Relaxed structures: PtCuAl

In PtCuAl, one Pt atom in 12 was replaced by Ni or Pd. All runs used one cell of 36 atoms, in which the atoms and the lattice relaxed.

PtCuAl (P-3m1), relaxed in PBEsol:
{"group": "P-3m1", "cell": {"a": 4.242, "c": 5.204}, "sites": [["Al", "2d", "1/3", "2/3", 0.309], ["Cu", "1a", 0, 0, 0], ["Cu", "1b", 0, 0, 0.5], ["Pt", "2d", "1/3", "2/3", 0.7992]]}

PtCuAl (P-3m1), relaxed in HSEsol:
{"group": "P-3m1", "cell": {"a": 4.23, "c": 5.188}, "sites": [["Al", "2d", "1/3", "2/3", 0.3117], ["Cu", "1a", 0, 0, 0], ["Cu", "1b", 0, 0, 0.5], ["Pt", "2d", "1/3", "2/3", 0.8028]]}

PtCuAl (P-3m1), relaxed in HSE06:
{"group": "P-3m1", "cell": {"a": 4.266, "c": 5.234}, "sites": [["Al", "2d", "1/3", "2/3", 0.6905], ["Cu", "1a", 0, 0, 0], ["Cu", "1b", 0, 0, 0.5], ["Pt", "2d", "1/3", "2/3", 0.2004]]}

Ni substituting for Pt in PtCuAl (P-3m1), 1 in 12, relaxed in r2SCAN:
{"group": "P31m", "cell": {"a": 7.334, "c": 10.442}, "sites": [["Al", "1a", 0, 0, 0.1879], ["Al", "1a", 0, 0, 0.7005], ["Al", "2b", "1/3", "2/3", 0.1332], ["Al", "2b", "1/3", "2/3", 0.6339], ["Al", "3c", 0, 0.6783, 0.3528], ["Al", "3c", 0, 0.6869, 0.8557], ["Cu", "3c", 0, 0.3406, 0.9931], ["Cu", "3c", 0, 0.352, 0.243], ["Cu", "3c", 0, 0.3522, 0.4971], ["Cu", "3c", 0, 0.3535, 0.7455], ["Ni", "1a", 0, 0, 0.9407], ["Pt", "1a", 0, 0, 0.4312], ["Pt", "2b", "1/3", "2/3", 0.3809], ["Pt", "2b", "1/3", "2/3", 0.8823], ["Pt", "3c", 0, 0.6835, 0.1051], ["Pt", "3c", 0, 0.6856, 0.6095]]}

Ni substituting for Pt in PtCuAl (P-3m1), 1 in 12, relaxed in PBEsol:
{"group": "P31m", "cell": {"a": 7.312, "c": 10.426}, "sites": [["Al", "1a", 0, 0, 0.1989], ["Al", "1a", 0, 0, 0.7092], ["Al", "2b", "1/3", "2/3", 0.1244], ["Al", "2b", "1/3", "2/3", 0.6253], ["Al", "3c", 0, 0.6807, 0.358], ["Al", "3c", 0, 0.6885, 0.8606], ["Cu", "3c", 0, 0.3445, 0.9917], ["Cu", "3c", 0, 0.3557, 0.4948], ["Cu", "3c", 0, 0.3566, 0.2399], ["Cu", "3c", 0, 0.3575, 0.7425], ["Ni", "1a", 0, 0, 0.9505], ["Pt", "1a", 0, 0, 0.4427], ["Pt", "2b", "1/3", "2/3", 0.3733], ["Pt", "2b", "1/3", "2/3", 0.8755], ["Pt", "3c", 0, 0.6883, 0.613], ["Pt", "3c", 0, 0.6884, 0.1087]]}

Ni substituting for Pt in PtCuAl (P-3m1), 1 in 12, relaxed in HSE06:
{"group": "P31m", "cell": {"a": 7.363, "c": 10.426}, "sites": [["Al", "1a", 0, 0, 0.1571], ["Al", "1a", 0, 0, 0.6724], ["Al", "2b", "1/3", "2/3", 0.1525], ["Al", "2b", "1/3", "2/3", 0.6521], ["Al", "3c", 0, 0.6687, 0.3458], ["Al", "3c", 0, 0.6789, 0.8484], ["Cu", "3c", 0, 0.3267, 0.9964], ["Cu", "3c", 0, 0.336, 0.2489], ["Cu", "3c", 0, 0.3382, 0.5006], ["Cu", "3c", 0, 0.341, 0.751], ["Ni", "1a", 0, 0, 0.9126], ["Pt", "1a", 0, 0, 0.4052], ["Pt", "2b", "1/3", "2/3", 0.3984], ["Pt", "2b", "1/3", "2/3", 0.8979], ["Pt", "3c", 0, 0.6666, 0.099], ["Pt", "3c", 0, 0.6736, 0.6023]]}

Pd substituting for Pt in PtCuAl (P-3m1), 1 in 12, relaxed in r2SCAN:
{"group": "P31m", "cell": {"a": 7.364, "c": 10.44}, "sites": [["Al", "1a", 0, 0, 0.1665], ["Al", "1a", 0, 0, 0.6654], ["Al", "2b", "1/3", "2/3", 0.1487], ["Al", "2b", "1/3", "2/3", 0.6488], ["Al", "3c", 0, 0.6694, 0.8463], ["Al", "3c", 0, 0.6704, 0.3462], ["Cu", "3c", 0, 0.3365, 0.7498], ["Cu", "3c", 0, 0.339, 0.9988], ["Cu", "3c", 0, 0.3393, 0.2489], ["Cu", "3c", 0, 0.34, 0.4995], ["Pd", "1a", 0, 0, 0.9112], ["Pt", "1a", 0, 0, 0.4091], ["Pt", "2b", "1/3", "2/3", 0.3936], ["Pt", "2b", "1/3", "2/3", 0.8941], ["Pt", "3c", 0, 0.6725, 0.6022], ["Pt", "3c", 0, 0.6735, 0.1008]]}

Pd substituting for Pt in PtCuAl (P-3m1), 1 in 12, relaxed in PBEsol:
{"group": "P31m", "cell": {"a": 7.342, "c": 10.44}, "sites": [["Al", "1a", 0, 0, 0.194], ["Al", "1a", 0, 0, 0.6935], ["Al", "2b", "1/3", "2/3", 0.1296], ["Al", "2b", "1/3", "2/3", 0.63], ["Al", "3c", 0, 0.6784, 0.8548], ["Al", "3c", 0, 0.679, 0.3548], ["Cu", "3c", 0, 0.3512, 0.9948], ["Cu", "3c", 0, 0.3514, 0.7437], ["Cu", "3c", 0, 0.3527, 0.4952], ["Cu", "3c", 0, 0.3536, 0.2422], ["Pd", "1a", 0, 0, 0.9377], ["Pt", "1a", 0, 0, 0.4366], ["Pt", "2b", "1/3", "2/3", 0.3775], ["Pt", "2b", "1/3", "2/3", 0.8784], ["Pt", "3c", 0, 0.684, 0.6088], ["Pt", "3c", 0, 0.6851, 0.1081]]}

Pd substituting for Pt in PtCuAl (P-3m1), 1 in 12, relaxed in HSEsol:
{"group": "P31m", "cell": {"a": 7.327, "c": 10.37}, "sites": [["Al", "1a", 0, 0, 0.1574], ["Al", "1a", 0, 0, 0.6565], ["Al", "2b", "1/3", "2/3", 0.1555], ["Al", "2b", "1/3", "2/3", 0.6554], ["Al", "3c", 0, 0.6659, 0.8444], ["Al", "3c", 0, 0.6669, 0.3442], ["Cu", "3c", 0, 0.3328, 0.7499], ["Cu", "3c", 0, 0.3333, 0.9992], ["Cu", "3c", 0, 0.3341, 0.2497], ["Cu", "3c", 0, 0.3346, 0.4998], ["Pd", "1a", 0, 0, 0.9042], ["Pt", "1a", 0, 0, 0.4024], ["Pt", "2b", "1/3", "2/3", 0.4011], ["Pt", "2b", "1/3", "2/3", 0.9013], ["Pt", "3c", 0, 0.6679, 0.5992], ["Pt", "3c", 0, 0.6679, 0.0979]]}

Pd substituting for Pt in PtCuAl (P-3m1), 1 in 12, relaxed in HSE06:
{"group": "P31m", "cell": {"a": 7.393, "c": 10.454}, "sites": [["Al", "1a", 0, 0, 0.1583], ["Al", "1a", 0, 0, 0.6567], ["Al", "2b", "1/3", "2/3", 0.1526], ["Al", "2b", "1/3", "2/3", 0.6525], ["Al", "3c", 0, 0.666, 0.8462], ["Al", "3c", 0, 0.6676, 0.3461], ["Cu", "3c", 0, 0.3333, 0.7497], ["Cu", "3c", 0, 0.3347, 0.9992], ["Cu", "3c", 0, 0.3353, 0.2495], ["Cu", "3c", 0, 0.3359, 0.4997], ["Pd", "1a", 0, 0, 0.9044], ["Pt", "1a", 0, 0, 0.4024], ["Pt", "2b", "1/3", "2/3", 0.3979], ["Pt", "2b", "1/3", "2/3", 0.8983], ["Pt", "3c", 0, 0.669, 0.6015], ["Pt", "3c", 0, 0.6694, 0.0999]]}
